Relaxed structures: SrO2

The amount of Ba in SrO2 was varied, by putting it in place of one Sr atom in cells of 48, 24 and 12 atoms. In each cell the atoms and the lattice relaxed.

SrO2 (Cmcm), relaxed in r2SCAN+rVV10 (our DFT code):
{"group": "Cmcm", "cell": {"a": 5.042, "b": 8.334, "c": 4.879}, "sites": [["O", "8g", 0.1484, 0.1322, 0.25], ["Sr", "4c", 0, 0.1581, 0.75]]}

SrO2 (Cmcm), relaxed in HISS (our DFT code):
{"group": "Cmcm", "cell": {"a": 5.168, "b": 8.185, "c": 4.878}, "sites": [["O", "8g", 0.1404, 0.1347, 0.25], ["Sr", "4c", 0, 0.1612, 0.75]]}

Ba substituting for Sr in SrO2 (Cmcm), 6.25% Ba, relaxed in HSE06 (our DFT code):
{"group": "Imm2", "cell": {"a": 9.836, "b": 10.379, "c": 16.539}, "sites": [["Ba", "2a", 0, 0, 0.0401], ["O", "4d", 0, 0.0707, 0.1956], ["O", "4d", 0, 0.0709, 0.6934], ["O", "4d", 0, 0.1743, 0.4415], ["O", "4d", 0, 0.1944, 0.9428], ["O", "4d", 0, 0.3163, 0.4423], ["O", "4d", 0, 0.3355, 0.9365], ["O", "4d", 0, 0.4291, 0.1937], ["O", "4d", 0, 0.4291, 0.6916], ["O", "8e", 0.2428, 0.4289, 0.5571], ["O", "8e", 0.2492, 0.1783, 0.809], ["O", "8e", 0.2494, 0.1799, 0.3068], ["O", "8e", 0.2499, 0.071, 0.5596], ["Sr", "2a", 0, 0, 0.5471], ["Sr", "2b", 0, 0.5, 0.0467], ["Sr", "2b", 0, 0.5, 0.5433], ["Sr", "4c", 0.2491, 0.5, 0.7047], ["Sr", "4c", 0.2499, 0, 0.7065], ["Sr", "4d", 0, 0.2498, 0.2953], ["Sr", "4d", 0, 0.2526, 0.794], ["Sr", "8e", 0.2488, 0.2449, 0.4542]]}

Ba substituting for Sr in SrO2 (Cmcm), 6.25% Ba, relaxed in PBEsol (our DFT code):
{"group": "Imm2", "cell": {"a": 9.765, "b": 10.427, "c": 16.251}, "sites": [["Ba", "2a", 0, 0, 0.0378], ["O", "4d", 0, 0.071, 0.1949], ["O", "4d", 0, 0.0712, 0.6938], ["O", "4d", 0, 0.1739, 0.4415], ["O", "4d", 0, 0.1949, 0.9435], ["O", "4d", 0, 0.3164, 0.4423], ["O", "4d", 0, 0.3364, 0.9359], ["O", "4d", 0, 0.4288, 0.1942], ["O", "4d", 0, 0.4289, 0.6911], ["O", "8e", 0.243, 0.4287, 0.5569], ["O", "8e", 0.2491, 0.1784, 0.8091], ["O", "8e", 0.2493, 0.1792, 0.3068], ["O", "8e", 0.2499, 0.0712, 0.56], ["Sr", "2a", 0, 0, 0.546], ["Sr", "2b", 0, 0.5, 0.0458], ["Sr", "2b", 0, 0.5, 0.5415], ["Sr", "4c", 0.2492, 0.5, 0.7058], ["Sr", "4c", 0.2499, 0, 0.7082], ["Sr", "4d", 0, 0.2495, 0.2939], ["Sr", "4d", 0, 0.2528, 0.7924], ["Sr", "8e", 0.2489, 0.2448, 0.4557]]}

Ba substituting for Sr in SrO2 (Cmcm), 6.25% Ba, relaxed in r2SCAN (our DFT code):
{"group": "Imm2", "cell": {"a": 9.835, "b": 10.439, "c": 16.464}, "sites": [["Ba", "2a", 0, 0, 0.0377], ["O", "4d", 0, 0.0714, 0.1946], ["O", "4d", 0, 0.0716, 0.6942], ["O", "4d", 0, 0.1719, 0.441], ["O", "4d", 0, 0.1971, 0.9438], ["O", "4d", 0, 0.3153, 0.4427], ["O", "4d", 0, 0.3392, 0.9352], ["O", "4d", 0, 0.4284, 0.1946], ["O", "4d", 0, 0.4284, 0.6905], ["O", "8e", 0.2427, 0.4282, 0.5564], ["O", "8e", 0.2491, 0.178, 0.8097], ["O", "8e", 0.2493, 0.1788, 0.3064], ["O", "8e", 0.2499, 0.0717, 0.5606], ["Sr", "2a", 0, 0, 0.5472], ["Sr", "2b", 0, 0.5, 0.0469], ["Sr", "2b", 0, 0.5, 0.5416], ["Sr", "4c", 0.2492, 0.5, 0.7047], ["Sr", "4c", 0.2499, 0, 0.7081], ["Sr", "4d", 0, 0.2491, 0.2946], ["Sr", "4d", 0, 0.2535, 0.7931], ["Sr", "8e", 0.2489, 0.2436, 0.4551]]}

Ba substituting for Sr in SrO2 (Cmcm), 6.25% Ba, relaxed in r2SCAN+rVV10 (our DFT code):
{"group": "Imm2", "cell": {"a": 9.808, "b": 10.19, "c": 16.614}, "sites": [["Ba", "2a", 0, 0, 0.0372], ["O", "4d", 0, 0.0732, 0.1922], ["O", "4d", 0, 0.0733, 0.6952], ["O", "4d", 0, 0.1664, 0.4398], ["O", "4d", 0, 0.2009, 0.9448], ["O", "4d", 0, 0.3132, 0.4428], ["O", "4d", 0, 0.3461, 0.9336], ["O", "4d", 0, 0.4266, 0.6882], ["O", "4d", 0, 0.4267, 0.1956], ["O", "8e", 0.2427, 0.4265, 0.5552], ["O", "8e", 0.2489, 0.1777, 0.8108], ["O", "8e", 0.2493, 0.1757, 0.3065], ["O", "8e", 0.25, 0.0734, 0.5628], ["Sr", "2a", 0, 0, 0.5502], ["Sr", "2b", 0, 0.5, 0.0498], ["Sr", "2b", 0, 0.5, 0.5409], ["Sr", "4c", 0.2493, 0.5, 0.7016], ["Sr", "4c", 0.2499, 0, 0.7085], ["Sr", "4d", 0, 0.2473, 0.2959], ["Sr", "4d", 0, 0.2555, 0.7944], ["Sr", "8e", 0.2489, 0.2406, 0.4539]]}

Ba substituting for Sr in SrO2 (Cmcm), 6.25% Ba, relaxed in HISS (our DFT code):
{"group": "Imm2", "cell": {"a": 9.804, "b": 10.435, "c": 16.348}, "sites": [["Ba", "2a", 0, 0, 0.2891], ["O", "4d", 0, 0.0693, 0.4464], ["O", "4d", 0, 0.0695, 0.9439], ["O", "4d", 0, 0.1761, 0.6921], ["O", "4d", 0, 0.1953, 0.1929], ["O", "4d", 0, 0.3153, 0.6928], ["O", "4d", 0, 0.3336, 0.1871], ["O", "4d", 0, 0.4305, 0.4442], ["O", "4d", 0, 0.4305, 0.9421], ["O", "8e", 0.2427, 0.4303, 0.8067], ["O", "8e", 0.2493, 0.1797, 0.0585], ["O", "8e", 0.2495, 0.1813, 0.5563], ["O", "8e", 0.2499, 0.0696, 0.809], ["Sr", "2a", 0, 0, 0.7961], ["Sr", "2b", 0, 0.5, 0.2957], ["Sr", "2b", 0, 0.5, 0.7924], ["Sr", "4c", 0.2491, 0.5, 0.9559], ["Sr", "4c", 0.2499, 0, 0.9574], ["Sr", "4d", 0, 0.2499, 0.5444], ["Sr", "4d", 0, 0.2525, 0.0428], ["Sr", "8e", 0.2489, 0.2452, 0.7052]]}

Ba substituting for Sr in SrO2 (Cmcm), 12.5% Ba, relaxed in HSE06 (our DFT code):
{"group": "Fmm2", "cell": {"a": 9.885, "b": 10.462, "c": 16.547}, "sites": [["Ba", "4a", 0, 0, 0.5422], ["O", "8c", 0, 0.07, 0.6967], ["O", "8c", 0, 0.0704, 0.1939], ["O", "8c", 0, 0.1702, 0.9372], ["O", "8c", 0, 0.1896, 0.442], ["O", "16e", 0.2428, 0.0705, 0.0586], ["O", "16e", 0.2483, 0.1796, 0.3077], ["Sr", "4a", 0, 0, 0.0449], ["Sr", "8b", 0.25, 0.25, 0.4536], ["Sr", "8c", 0, 0.2481, 0.794], ["Sr", "8d", 0.2478, 0, 0.2064]]}

Ba substituting for Sr in SrO2 (Cmcm), 12.5% Ba, relaxed in PBEsol (our DFT code):
{"group": "Fmm2", "cell": {"a": 9.812, "b": 10.525, "c": 16.229}, "sites": [["Ba", "4a", 0, 0, 0.5399], ["O", "8c", 0, 0.0701, 0.6963], ["O", "8c", 0, 0.0706, 0.1941], ["O", "8c", 0, 0.1696, 0.9367], ["O", "8c", 0, 0.19, 0.4427], ["O", "16e", 0.243, 0.0707, 0.0587], ["O", "16e", 0.2484, 0.1794, 0.3077], ["Sr", "4a", 0, 0, 0.0435], ["Sr", "8b", 0.25, 0.25, 0.4554], ["Sr", "8c", 0, 0.2483, 0.7924], ["Sr", "8d", 0.2482, 0, 0.208]]}

Ba substituting for Sr in SrO2 (Cmcm), 12.5% Ba, relaxed in r2SCAN (our DFT code):
{"group": "Fmm2", "cell": {"a": 9.884, "b": 10.572, "c": 16.411}, "sites": [["Ba", "4a", 0, 0, 0.5402], ["O", "8c", 0, 0.0703, 0.6965], ["O", "8c", 0, 0.0707, 0.1941], ["O", "8c", 0, 0.1688, 0.9366], ["O", "8c", 0, 0.1905, 0.4424], ["O", "16e", 0.2427, 0.0709, 0.0587], ["O", "16e", 0.2484, 0.1793, 0.3077], ["Sr", "4a", 0, 0, 0.044], ["Sr", "8b", 0.25, 0.25, 0.455], ["Sr", "8c", 0, 0.2482, 0.7927], ["Sr", "8d", 0.2482, 0, 0.2077]]}

Ba substituting for Sr in SrO2 (Cmcm), 12.5% Ba, relaxed in r2SCAN+rVV10 (our DFT code):
{"group": "Fmm2", "cell": {"a": 9.858, "b": 10.382, "c": 16.503}, "sites": [["Ba", "4a", 0, 0, 0.5412], ["O", "8c", 0, 0.0716, 0.696], ["O", "8c", 0, 0.072, 0.1936], ["O", "8c", 0, 0.1667, 0.9359], ["O", "8c", 0, 0.1901, 0.4423], ["O", "16e", 0.2426, 0.0722, 0.0591], ["O", "16e", 0.2484, 0.178, 0.3082], ["Sr", "4a", 0, 0, 0.0448], ["Sr", "8b", 0.25, 0.25, 0.4543], ["Sr", "8c", 0, 0.2483, 0.7936], ["Sr", "8d", 0.2482, 0, 0.2068]]}

Ba substituting for Sr in SrO2 (Cmcm), 12.5% Ba, relaxed in HISS (our DFT code):
{"group": "Fmm2", "cell": {"a": 9.854, "b": 10.516, "c": 16.36}, "sites": [["Ba", "4a", 0, 0, 0.541], ["O", "8c", 0, 0.0687, 0.6973], ["O", "8c", 0, 0.069, 0.1944], ["O", "8c", 0, 0.1717, 0.9378], ["O", "8c", 0, 0.1908, 0.4422], ["O", "16e", 0.2428, 0.0692, 0.0582], ["O", "16e", 0.2484, 0.181, 0.3072], ["Sr", "4a", 0, 0, 0.0441], ["Sr", "8b", 0.25, 0.25, 0.4546], ["Sr", "8c", 0, 0.2483, 0.793], ["Sr", "8d", 0.2481, 0, 0.2074]]}

Ba substituting for Sr in SrO2 (Cmcm), 25% Ba, relaxed in HSE06 (our DFT code):
{"group": "Imm2", "cell": {"a": 5.311, "b": 9.969, "c": 8.299}, "sites": [["Ba", "2b", 0, 0.5, 0.1672], ["O", "4c", 0.1376, 0, 0.8719], ["O", "4c", 0.1383, 0.5, 0.8566], ["O", "8e", 0.139, 0.2436, 0.1336], ["Sr", "2a", 0, 0, 0.1621], ["Sr", "4d", 0, 0.2513, 0.8397]]}

Ba substituting for Sr in SrO2 (Cmcm), 25% Ba, relaxed in PBEsol (our DFT code):
{"group": "Imm2", "cell": {"a": 5.345, "b": 9.893, "c": 8.13}, "sites": [["Ba", "2b", 0, 0.5, 0.1709], ["O", "4c", 0.1379, 0, 0.8719], ["O", "4c", 0.1385, 0.5, 0.8564], ["O", "8e", 0.1392, 0.2436, 0.1335], ["Sr", "2a", 0, 0, 0.1659], ["Sr", "4d", 0, 0.2511, 0.8363]]}

Ba substituting for Sr in SrO2 (Cmcm), 25% Ba, relaxed in r2SCAN (our DFT code):
{"group": "Imm2", "cell": {"a": 5.391, "b": 9.969, "c": 8.199}, "sites": [["Ba", "2a", 0, 0, 0.8289], ["O", "4c", 0.1374, 0.5, 0.128], ["O", "4c", 0.1383, 0, 0.1442], ["O", "8e", 0.1391, 0.2567, 0.8663], ["Sr", "2b", 0, 0.5, 0.8342], ["Sr", "4d", 0, 0.2488, 0.1637]]}

Ba substituting for Sr in SrO2 (Cmcm), 25% Ba, relaxed in LDA (GPAW) (doubtful: it relaxed to a cell whose proportions differ from the given one's by over 8%):
{"group": "Imm2", "cell": {"a": 5.447, "b": 9.8, "c": 7.795}, "sites": [["Ba", "2a", 0, 0, 0.8202], ["O", "4c", 0.1334, 0.5, 0.129], ["O", "4c", 0.1342, 0, 0.1471], ["O", "8e", 0.1351, 0.2571, 0.8647], ["Sr", "2b", 0, 0.5, 0.8256], ["Sr", "4d", 0, 0.2489, 0.1716]]}

Ba substituting for Sr in SrO2 (Cmcm), 25% Ba, relaxed in r2SCAN+rVV10 (our DFT code):
{"group": "Imm2", "cell": {"a": 5.347, "b": 9.938, "c": 8.176}, "sites": [["Ba", "2a", 0, 0, 0.8291], ["O", "4c", 0.1385, 0.5, 0.1272], ["O", "4c", 0.1393, 0, 0.1438], ["O", "8e", 0.1402, 0.2568, 0.8668], ["Sr", "2b", 0, 0.5, 0.8338], ["Sr", "4d", 0, 0.2489, 0.164]]}

Ba substituting for Sr in SrO2 (Cmcm), 25% Ba, relaxed in HISS (our DFT code):
{"group": "Imm2", "cell": {"a": 5.335, "b": 9.939, "c": 8.208}, "sites": [["Ba", "2b", 0, 0.5, 0.1691], ["O", "4c", 0.135, 0, 0.8712], ["O", "4c", 0.1357, 0.5, 0.8553], ["O", "8e", 0.1364, 0.2435, 0.1345], ["Sr", "2a", 0, 0, 0.1641], ["Sr", "4d", 0, 0.2513, 0.8378]]}
